Relaxed structures: AuAl2

In AuAl2, one Au atom in 8 was replaced by V, Nb or Ru. All runs used one cell of 24 atoms, in which the atoms and the lattice relaxed.

AuAl2 (Fm-3m), relaxed in HSE12s+SOC:
{"group": "Fm-3m", "cell": {"a": 5.996}, "sites": [["Al", "8c", 0.25, 0.25, 0.25], ["Au", "4a", 0, 0, 0]]}

V substituting for Au in AuAl2 (Fm-3m), 1 in 8, relaxed in r2SCAN:
{"group": "Fm-3m", "cell": {"a": 12.046}, "sites": [["Al", "32f", 0.1223, 0.1223, 0.1223], ["Al", "32f", 0.1252, 0.1252, 0.3748], ["Au", "4b", 0, 0, 0.5], ["Au", "24d", 0, 0.25, 0.25], ["V", "4a", 0, 0, 0]]}

V substituting for Au in AuAl2 (Fm-3m), 1 in 8, relaxed in PBEsol:
{"group": "Fm-3m", "cell": {"a": 12.022}, "sites": [["Al", "32f", 0.122, 0.122, 0.122], ["Al", "32f", 0.1253, 0.1253, 0.3747], ["Au", "4b", 0, 0, 0.5], ["Au", "24d", 0, 0.25, 0.25], ["V", "4a", 0, 0, 0]]}

V substituting for Au in AuAl2 (Fm-3m), 1 in 8, relaxed in HSE06:
{"group": "Fm-3m", "cell": {"a": 12.056}, "sites": [["Al", "32f", 0.122, 0.122, 0.122], ["Al", "32f", 0.1251, 0.1251, 0.3749], ["Au", "4b", 0, 0, 0.5], ["Au", "24d", 0, 0.25, 0.25], ["V", "4a", 0, 0, 0]]}

V substituting for Au in AuAl2 (Fm-3m), 1 in 8, relaxed in HSE12s+SOC:
{"group": "Fm-3m", "cell": {"a": 12.027}, "sites": [["Al", "32f", 0.123, 0.123, 0.123], ["Al", "32f", 0.125, 0.125, 0.375], ["Au", "4b", 0, 0, 0.5], ["Au", "24d", 0, 0.25, 0.25], ["V", "4a", 0, 0, 0]]}

Nb substituting for Au in AuAl2 (Fm-3m), 1 in 8, relaxed in r2SCAN:
24
Lattice="-0.0013 6.1093 5.9036 6.1042 0 5.9023 6.1055 6.1093 -0.0013" pbc="T T T"
Al 1.793 1.374 1.52
Al 4.284 4.744 1.515
Au 6.091 3.444 2.815
Au 6.091 8.785 2.815
Al 4.723 1.813 4.416
Al 1.351 4.31 4.412
Al 4.452 4.689 4.442
Al 7.729 4.69 4.444
Al 4.452 7.539 4.442
Al 7.729 7.539 4.444
Au 9.141 3.057 5.915
Au 6.089 6.114 5.917
Nb 12.196 6.114 5.918
Au 9.141 9.172 5.915
Al 4.666 4.476 7.391
Al 7.514 4.473 7.389
Al 10.389 7.485 7.417
Al 4.666 7.753 7.391
Al 7.514 7.755 7.389
Al 7.897 10.854 7.422
Au 3.421 6.114 9.022
Au 8.759 6.114 9.015
Al 7.455 7.918 10.314
Al 10.827 10.415 10.319

Nb substituting for Au in AuAl2 (Fm-3m), 1 in 8, relaxed in PBEsol:
24
Lattice="-0.0014 6.0965 5.8863 6.0961 0 5.8849 6.0975 6.0965 -0.0014" pbc="T T T"
Al 1.782 1.368 1.508
Al 4.286 4.737 1.503
Au 6.082 3.436 2.806
Au 6.082 8.766 2.806
Al 4.719 1.802 4.41
Al 1.347 4.308 4.407
Al 4.445 4.678 4.428
Al 7.72 4.677 4.429
Al 4.445 7.525 4.428
Al 7.72 7.525 4.429
Au 9.13 3.05 5.898
Au 6.082 6.101 5.899
Nb 12.179 6.101 5.9
Au 9.13 9.153 5.898
Al 4.658 4.467 7.372
Al 7.505 4.463 7.369
Al 10.382 7.466 7.388
Al 4.658 7.736 7.372
Al 7.505 7.74 7.369
Al 7.878 10.835 7.393
Au 3.416 6.101 8.996
Au 8.747 6.101 8.989
Al 7.443 7.894 10.292
Al 10.815 10.401 10.295

Nb substituting for Au in AuAl2 (Fm-3m), 1 in 8, relaxed in HSE06:
24
Lattice="-0.0009 6.1102 5.8868 6.1178 0 5.886 6.1187 6.1102 -0.0009" pbc="T T T"
Al 1.813 1.358 1.509
Al 4.276 4.766 1.511
Au 6.104 3.485 2.792
Au 6.104 8.745 2.792
Al 4.747 1.832 4.403
Al 1.344 4.285 4.404
Al 4.446 4.696 4.432
Al 7.76 4.698 4.43
Al 4.446 7.534 4.432
Al 7.76 7.532 4.43
Au 9.163 3.062 5.901
Au 6.103 6.115 5.902
Nb 12.224 6.115 5.895
Au 9.163 9.168 5.901
Al 4.682 4.459 7.371
Al 7.524 4.461 7.372
Al 10.394 7.464 7.397
Al 4.682 7.771 7.371
Al 7.524 7.769 7.372
Al 7.931 10.872 7.395
Au 3.468 6.115 9.008
Au 8.736 6.115 9.011
Al 7.461 7.945 10.29
Al 10.864 10.398 10.289

Nb substituting for Au in AuAl2 (Fm-3m), 1 in 8, relaxed in HSE12s+SOC:
24
Lattice="-0.0011 6.0987 5.8719 6.1003 0 5.8708 6.1014 6.0987 -0.0011" pbc="T T T"
Al 1.804 1.363 1.508
Al 4.268 4.745 1.507
Au 6.087 3.459 2.786
Au 6.087 8.748 2.786
Al 4.729 1.823 4.393
Al 1.342 4.289 4.393
Al 4.443 4.683 4.418
Al 7.73 4.685 4.419
Al 4.443 7.524 4.418
Al 7.73 7.522 4.419
Au 9.136 3.053 5.884
Au 6.085 6.104 5.885
Nb 12.186 6.104 5.886
Au 9.136 9.154 5.884
Al 4.665 4.462 7.352
Al 7.506 4.461 7.351
Al 10.369 7.462 7.378
Al 4.665 7.745 7.352
Al 7.506 7.747 7.351
Al 7.905 10.844 7.379
Au 3.441 6.104 8.986
Au 8.731 6.104 8.982
Al 7.443 7.918 10.264
Al 10.829 10.384 10.263

Ru substituting for Au in AuAl2 (Fm-3m), 1 in 8, relaxed in r2SCAN:
{"group": "Fm-3m", "cell": {"a": 11.998}, "sites": [["Al", "32f", 0.1201, 0.1201, 0.1201], ["Al", "32f", 0.1256, 0.1256, 0.3744], ["Au", "4b", 0, 0, 0.5], ["Au", "24d", 0, 0.25, 0.25], ["Ru", "4a", 0, 0, 0]]}

Ru substituting for Au in AuAl2 (Fm-3m), 1 in 8, relaxed in PBEsol:
{"group": "Fm-3m", "cell": {"a": 11.98}, "sites": [["Al", "32f", 0.1202, 0.1202, 0.1202], ["Al", "32f", 0.1257, 0.1257, 0.3743], ["Au", "4b", 0, 0, 0.5], ["Au", "24d", 0, 0.25, 0.25], ["Ru", "4a", 0, 0, 0]]}

Ru substituting for Au in AuAl2 (Fm-3m), 1 in 8, relaxed in HSE06:
{"group": "Fm-3m", "cell": {"a": 12.008}, "sites": [["Al", "32f", 0.1196, 0.1196, 0.1196], ["Al", "32f", 0.1257, 0.1257, 0.3743], ["Au", "4b", 0, 0, 0.5], ["Au", "24d", 0, 0.25, 0.25], ["Ru", "4a", 0, 0, 0]]}

Ru substituting for Au in AuAl2 (Fm-3m), 1 in 8, relaxed in HSE12s+SOC:
{"group": "Fm-3m", "cell": {"a": 11.971}, "sites": [["Al", "32f", 0.1198, 0.1198, 0.1198], ["Al", "32f", 0.1257, 0.1257, 0.3743], ["Au", "4b", 0, 0, 0.5], ["Au", "24d", 0, 0.25, 0.25], ["Ru", "4a", 0, 0, 0]]}
